Co2PtSi6 (P-3m1)

Co2PtSi6 was built from Co2NiSi6 (P-3m1; itself made from CoSi2 by substitution) by replacing Ni by Pt.

How was it computed?
Structure relaxed by PBEsol in the program VASP. Relaxed separately: the machine-learned potential PET-OMat-S and r2SCAN (our DFT code).

Computing times, on virtual CPUs of a shared Intel Xeon (Granite Rapids) server
Method | k-points | One run
PBEsol (VASP) | 9×9×3 | not given
r2SCAN (our DFT code) | 9×9×3 | 17 s on 1 CPU
PET-OMat-S | n/a | under 1 s on 1 CPU
One run is the wall time to compute the 9-atom cell from scratch, at fixed geometry with those k-points, plus any analysis of its bands, orbitals and charges, which differs between methods.

The density of states is a broadened average over interpolated bands, and can be 20% or more from the value at the Fermi level itself. The properties listed below are for a state with no moment on Co.

Where are the atoms?
The crystal is trigonal (P-3m1). Its primitive cell in JSON:
{"lattice_angstrom": [[1.8997, 3.2904, 0.0], [-3.7994, 0.0, 0.0], [0.0, 0.0, 9.7643]], "species": ["Si", "Si", "Si", "Si", "Si", "Si", "Co", "Co", "Pt"], "fractional": [[0.3333, 0.6667, 0.0763], [0.6667, 0.3333, 0.9237], [0.6667, 0.3333, 0.3894], [0.0, 0.0, 0.2326], [0.0, 0.0, 0.7674], [0.3333, 0.6667, 0.6106], [0.3333, 0.6667, 0.84], [0.6667, 0.3333, 0.16], [0.0, 0.0, 0.5]]}

What does the calculation predict?
Property | PBEsol | PET-OMat-S | r2SCAN
Formation energy (eV/atom) | −0.560 | −0.453 | −0.424
Volume per atom (Å³) | 13.56 | 13.92 | 13.56
Bulk modulus (GPa) | n/a | 146 | n/a
Density of states at E_F (states/eV per atom) | 0.25 | n/a | 0.24

It has no band gap in PBEsol.

What is known of its stability?
At 0 K, PET-OMat-S finds no imaginary vibration in a supercell of 36 atoms.